Relaxed structures: FeTi2Si2

Biaxial strain was applied to FeTi2Si2 in the (001) plane. Positive strain is tensile. Indices refer to the conventional cell of the ordered crystal (C2/m). The atoms and the rest of the lattice relaxed, so that the only stress is the imposed one.

FeTi2Si2 (C2/m), relaxed in PBEsol (GPAW):
{"group": "C2/m", "cell": {"a": 9.301, "b": 3.757, "c": 8.872, "beta": 117.68}, "sites": [["Fe", "4i", 0.2198, 0.5, 0.3729], ["Si", "4i", 0.0222, 0.5, 0.8766], ["Si", "4i", 0.145, 0.5, 0.5818], ["Ti", "4i", 0.0062, 0, 0.3315], ["Ti", "4i", 0.1797, 0, 0.0985]]}

FeTi2Si2 (C2/m), relaxed in LDA (VASP):
{"group": "C2/m", "cell": {"a": 9.221, "b": 3.719, "c": 8.806, "beta": 117.63}, "sites": [["Fe", "4i", 0.2191, 0.5, 0.3728], ["Si", "4i", 0.0223, 0.5, 0.8764], ["Si", "4i", 0.1456, 0.5, 0.5825], ["Ti", "4i", 0.0076, 0, 0.3326], ["Ti", "4i", 0.1794, 0, 0.0984]]}

FeTi2Si2 (C2/m), relaxed in mBEEF (VASP):
{"group": "C2/m", "cell": {"a": 9.255, "b": 3.778, "c": 8.852, "beta": 118.02}, "sites": [["Fe", "4i", 0.2233, 0.5, 0.3757], ["Si", "4i", 0.0196, 0.5, 0.8758], ["Si", "4i", 0.1456, 0.5, 0.5802], ["Ti", "4i", 0.0037, 0, 0.329], ["Ti", "4i", 0.1811, 0, 0.0964]]}

FeTi2Si2 (C2/m), -1% biaxial strain in the (001) plane, relaxed in r2SCAN (VASP):
{"group": "C2/m", "cell": {"a": 9.229, "b": 3.732, "c": 8.939, "beta": 117.53}, "sites": [["Fe", "4i", 0.2191, 0.5, 0.3733], ["Si", "4i", 0.0207, 0.5, 0.8769], ["Si", "4i", 0.1455, 0.5, 0.5813], ["Ti", "4i", 0.0067, 0, 0.3316], ["Ti", "4i", 0.1808, 0, 0.0983]]}

FeTi2Si2 (C2/m), -1% biaxial strain in the (001) plane, relaxed in PBEsol (GPAW):
{"group": "C2/m", "cell": {"a": 9.207, "b": 3.719, "c": 8.894, "beta": 117.29}, "sites": [["Fe", "4i", 0.2181, 0.5, 0.3721], ["Si", "4i", 0.0227, 0.5, 0.8774], ["Si", "4i", 0.1447, 0.5, 0.5825], ["Ti", "4i", 0.0068, 0, 0.3317], ["Ti", "4i", 0.1802, 0, 0.0989]]}

FeTi2Si2 (C2/m), -1% biaxial strain in the (001) plane, relaxed in LDA (VASP):
{"group": "C2/m", "cell": {"a": 9.128, "b": 3.681, "c": 8.829, "beta": 117.23}, "sites": [["Fe", "4i", 0.2174, 0.5, 0.372], ["Si", "4i", 0.0229, 0.5, 0.8772], ["Si", "4i", 0.1452, 0.5, 0.5831], ["Ti", "4i", 0.0081, 0, 0.3327], ["Ti", "4i", 0.1798, 0, 0.0988]]}

FeTi2Si2 (C2/m), -2% biaxial strain in the (001) plane, relaxed in r2SCAN (VASP):
{"group": "C2/m", "cell": {"a": 9.136, "b": 3.694, "c": 8.96, "beta": 117.14}, "sites": [["Fe", "4i", 0.2176, 0.5, 0.3725], ["Si", "4i", 0.0212, 0.5, 0.8777], ["Si", "4i", 0.1451, 0.5, 0.5818], ["Ti", "4i", 0.007, 0, 0.3317], ["Ti", "4i", 0.1812, 0, 0.0988]]}

FeTi2Si2 (C2/m), -2% biaxial strain in the (001) plane, relaxed in PBEsol (GPAW):
{"group": "C2/m", "cell": {"a": 9.114, "b": 3.682, "c": 8.918, "beta": 116.9}, "sites": [["Fe", "4i", 0.2164, 0.5, 0.3712], ["Si", "4i", 0.0232, 0.5, 0.8782], ["Si", "4i", 0.1443, 0.5, 0.583], ["Ti", "4i", 0.0072, 0, 0.3317], ["Ti", "4i", 0.1806, 0, 0.0994]]}

FeTi2Si2 (C2/m), -2% biaxial strain in the (001) plane, relaxed in LDA (VASP):
{"group": "C2/m", "cell": {"a": 9.036, "b": 3.644, "c": 8.853, "beta": 116.84}, "sites": [["Fe", "4i", 0.2157, 0.5, 0.371], ["Si", "4i", 0.0234, 0.5, 0.878], ["Si", "4i", 0.1448, 0.5, 0.5836], ["Ti", "4i", 0.0084, 0, 0.3328], ["Ti", "4i", 0.1803, 0, 0.0993]]}

FeTi2Si2 (C2/m), -3% biaxial strain in the (001) plane, relaxed in r2SCAN (VASP):
{"group": "C2/m", "cell": {"a": 9.043, "b": 3.657, "c": 8.982, "beta": 116.76}, "sites": [["Fe", "4i", 0.216, 0.5, 0.3717], ["Si", "4i", 0.0216, 0.5, 0.8784], ["Si", "4i", 0.1446, 0.5, 0.5822], ["Ti", "4i", 0.0072, 0, 0.3317], ["Ti", "4i", 0.1816, 0, 0.0992]]}

FeTi2Si2 (C2/m), -3% biaxial strain in the (001) plane, relaxed in PBEsol (GPAW):
{"group": "C2/m", "cell": {"a": 9.021, "b": 3.644, "c": 8.944, "beta": 116.51}, "sites": [["Fe", "4i", 0.2148, 0.5, 0.3702], ["Si", "4i", 0.0237, 0.5, 0.879], ["Si", "4i", 0.1439, 0.5, 0.5834], ["Ti", "4i", 0.0075, 0, 0.3317], ["Ti", "4i", 0.181, 0, 0.0999]]}

FeTi2Si2 (C2/m), -3% biaxial strain in the (001) plane, relaxed in LDA (VASP):
{"group": "C2/m", "cell": {"a": 8.944, "b": 3.607, "c": 8.879, "beta": 116.45}, "sites": [["Fe", "4i", 0.214, 0.5, 0.37], ["Si", "4i", 0.0239, 0.5, 0.8789], ["Si", "4i", 0.1443, 0.5, 0.584], ["Ti", "4i", 0.0086, 0, 0.3326], ["Ti", "4i", 0.1807, 0, 0.0998]]}

FeTi2Si2 (C2/m), -3% biaxial strain in the (001) plane, relaxed in mBEEF (VASP):
{"group": "C2/m", "cell": {"a": 8.978, "b": 3.664, "c": 8.921, "beta": 116.78}, "sites": [["Fe", "4i", 0.2175, 0.5, 0.3731], ["Si", "4i", 0.0217, 0.5, 0.8779], ["Si", "4i", 0.1445, 0.5, 0.5825], ["Ti", "4i", 0.0066, 0, 0.3312], ["Ti", "4i", 0.1809, 0, 0.0984]]}

FeTi2Si2 (C2/m), -3% biaxial strain in the (001) plane, other dimensions held, relaxed in r2SCAN (VASP):
{"group": "C2/m", "cell": {"a": 9.043, "b": 3.657, "c": 8.862, "beta": 117.2}, "sites": [["Fe", "4i", 0.2174, 0.5, 0.372], ["Si", "4i", 0.0218, 0.5, 0.8781], ["Si", "4i", 0.1447, 0.5, 0.5821], ["Ti", "4i", 0.0058, 0, 0.3306], ["Ti", "4i", 0.1815, 0, 0.0986]]}

FeTi2Si2 (C2/m), -3% biaxial strain in the (001) plane, other dimensions held, relaxed in PBEsol (GPAW):
{"group": "C2/m", "cell": {"a": 9.021, "b": 3.644, "c": 8.815, "beta": 116.97}, "sites": [["Fe", "4i", 0.2163, 0.5, 0.3708], ["Si", "4i", 0.0239, 0.5, 0.8787], ["Si", "4i", 0.1439, 0.5, 0.5834], ["Ti", "4i", 0.006, 0, 0.3306], ["Ti", "4i", 0.1809, 0, 0.0992]]}

FeTi2Si2 (C2/m), -3% biaxial strain in the (001) plane, other dimensions held, relaxed in LDA (VASP):
{"group": "C2/m", "cell": {"a": 8.944, "b": 3.607, "c": 8.751, "beta": 116.92}, "sites": [["Fe", "4i", 0.2156, 0.5, 0.3706], ["Si", "4i", 0.0241, 0.5, 0.8786], ["Si", "4i", 0.1444, 0.5, 0.584], ["Ti", "4i", 0.0072, 0, 0.3316], ["Ti", "4i", 0.1805, 0, 0.0991]]}
